Relaxed structures: LaAgO

In LaAgO, one Ag atom in 8 was replaced by Mn, Au or Pb. All runs used one cell of 24 atoms, in which the atoms and the lattice relaxed.

LaAgO (P4/nmm), relaxed in PBEsol:
{"group": "P4/nmm", "origin": 2, "cell": {"a": 3.988, "c": 7.758}, "sites": [["Ag", "2c", 0.25, 0.25, 0.4379], ["La", "2c", 0.25, 0.25, 0.8414], ["O", "2a", 0.25, 0.75, 0]]}

LaAgO (P4/nmm), relaxed in r2SCAN+rVV10:
{"group": "P4/nmm", "origin": 2, "cell": {"a": 4.025, "c": 7.761}, "sites": [["Ag", "2c", 0.25, 0.25, 0.4344], ["La", "2c", 0.25, 0.25, 0.8415], ["O", "2a", 0.25, 0.75, 0]]}

Mn substituting for Ag in LaAgO (P4/nmm), 1 in 8, spin-polarized, relaxed in r2SCAN:
{"group": "I4mm", "cell": {"a": 8.076, "c": 15.818}, "sites": [["Ag", "2a", 0, 0, 0.72], ["Ag", "4b", 0, 0.5, 0.2172], ["Ag", "8c", 0.245, 0.245, 0.2803], ["La", "2a", 0, 0, 0.4263], ["La", "2a", 0, 0, 0.9209], ["La", "4b", 0, 0.5, 0.4204], ["La", "8c", 0.2484, 0.2484, 0.0778], ["Mn", "2a", 0, 0, 0.2289], ["O", "8d", 0, 0.2502, 0.9976], ["O", "8d", 0, 0.2516, 0.5015]]}

Mn substituting for Ag in LaAgO (P4/nmm), 1 in 8, spin-polarized, relaxed in PBEsol:
{"group": "I4mm", "cell": {"a": 7.957, "c": 15.639}, "sites": [["Ag", "2a", 0, 0, 0.7202], ["Ag", "4b", 0, 0.5, 0.218], ["Ag", "8c", 0.2434, 0.2434, 0.2797], ["La", "2a", 0, 0, 0.4242], ["La", "2a", 0, 0, 0.9202], ["La", "4b", 0, 0.5, 0.4197], ["La", "8c", 0.2487, 0.2487, 0.0789], ["Mn", "2a", 0, 0, 0.2292], ["O", "8d", 0, 0.25, 0.9981], ["O", "8d", 0, 0.2516, 0.5011]]}

Mn substituting for Ag in LaAgO (P4/nmm), 1 in 8, spin-polarized, relaxed in r2SCAN+rVV10:
{"group": "I4mm", "cell": {"a": 8.029, "c": 15.708}, "sites": [["Ag", "2a", 0, 0, 0.7194], ["Ag", "4b", 0, 0.5, 0.2169], ["Ag", "8c", 0.246, 0.246, 0.2807], ["La", "2a", 0, 0, 0.4255], ["La", "2a", 0, 0, 0.92], ["La", "4b", 0, 0.5, 0.4195], ["La", "8c", 0.2485, 0.2485, 0.0786], ["Mn", "2a", 0, 0, 0.2289], ["O", "8d", 0, 0.2502, 0.9976], ["O", "8d", 0, 0.2516, 0.5014]]}

Au substituting for Ag in LaAgO (P4/nmm), 1 in 8, relaxed in r2SCAN:
{"group": "I4mm", "cell": {"a": 8.092, "c": 15.567}, "sites": [["Ag", "2a", 0, 0, 0.7162], ["Ag", "4b", 0, 0.5, 0.2192], ["Ag", "8c", 0.2493, 0.2493, 0.283], ["Au", "2a", 0, 0, 0.2102], ["La", "2a", 0, 0, 0.4206], ["La", "2a", 0, 0, 0.9205], ["La", "4b", 0, 0.5, 0.4222], ["La", "8c", 0.2489, 0.2489, 0.0792], ["O", "8d", 0, 0.2496, 0.9996], ["O", "8d", 0, 0.25, 0.5006]]}

Au substituting for Ag in LaAgO (P4/nmm), 1 in 8, relaxed in PBEsol:
{"group": "I4mm", "cell": {"a": 7.98, "c": 15.411}, "sites": [["Ag", "2a", 0, 0, 0.7174], ["Ag", "4b", 0, 0.5, 0.22], ["Ag", "8c", 0.2486, 0.2486, 0.2818], ["Au", "2a", 0, 0, 0.2129], ["La", "2a", 0, 0, 0.42], ["La", "2a", 0, 0, 0.9193], ["La", "4b", 0, 0.5, 0.4212], ["La", "8c", 0.2488, 0.2488, 0.0801], ["O", "8d", 0, 0.2495, 0.9995], ["O", "8d", 0, 0.2501, 0.5007]]}

Au substituting for Ag in LaAgO (P4/nmm), 1 in 8, relaxed in r2SCAN+rVV10:
{"group": "I4mm", "cell": {"a": 8.047, "c": 15.457}, "sites": [["Ag", "2a", 0, 0, 0.7161], ["Ag", "4b", 0, 0.5, 0.2187], ["Ag", "8c", 0.2495, 0.2495, 0.2833], ["Au", "2a", 0, 0, 0.2102], ["La", "2a", 0, 0, 0.4198], ["La", "2a", 0, 0, 0.9197], ["La", "4b", 0, 0.5, 0.4213], ["La", "8c", 0.2489, 0.2489, 0.08], ["O", "8d", 0, 0.2496, 0.9996], ["O", "8d", 0, 0.25, 0.5006]]}

Pb substituting for Ag in LaAgO (P4/nmm), 1 in 8, relaxed in r2SCAN:
{"group": "I4mm", "cell": {"a": 8.109, "c": 15.975}, "sites": [["Ag", "2a", 0, 0, 0.7205], ["Ag", "4b", 0, 0.5, 0.2168], ["Ag", "8c", 0.2349, 0.2349, 0.7799], ["La", "2a", 0, 0, 0.4282], ["La", "2a", 0, 0, 0.9235], ["La", "4b", 0, 0.5, 0.4216], ["La", "8c", 0.2482, 0.2482, 0.0769], ["O", "8d", 0, 0.2512, 0.9986], ["O", "8d", 0, 0.2531, 0.5008], ["Pb", "2a", 0, 0, 0.2261]]}

Pb substituting for Ag in LaAgO (P4/nmm), 1 in 8, relaxed in PBEsol:
{"group": "I4mm", "cell": {"a": 8.002, "c": 15.781}, "sites": [["Ag", "2a", 0, 0, 0.7207], ["Ag", "4b", 0, 0.5, 0.2182], ["Ag", "8c", 0.236, 0.236, 0.7795], ["La", "2a", 0, 0, 0.4274], ["La", "2a", 0, 0, 0.9226], ["La", "4b", 0, 0.5, 0.4206], ["La", "8c", 0.2483, 0.2483, 0.0778], ["O", "8d", 0, 0.2514, 0.9985], ["O", "8d", 0, 0.2528, 0.501], ["Pb", "2a", 0, 0, 0.2242]]}

Pb substituting for Ag in LaAgO (P4/nmm), 1 in 8, relaxed in r2SCAN+rVV10:
{"group": "I4mm", "cell": {"a": 8.06, "c": 15.86}, "sites": [["Ag", "2a", 0, 0, 0.7201], ["Ag", "4b", 0, 0.5, 0.2165], ["Ag", "8c", 0.2355, 0.2355, 0.7805], ["La", "2a", 0, 0, 0.4275], ["La", "2a", 0, 0, 0.9228], ["La", "4b", 0, 0.5, 0.4206], ["La", "8c", 0.2483, 0.2483, 0.0778], ["O", "8d", 0, 0.2513, 0.9985], ["O", "8d", 0, 0.253, 0.5009], ["Pb", "2a", 0, 0, 0.225]]}
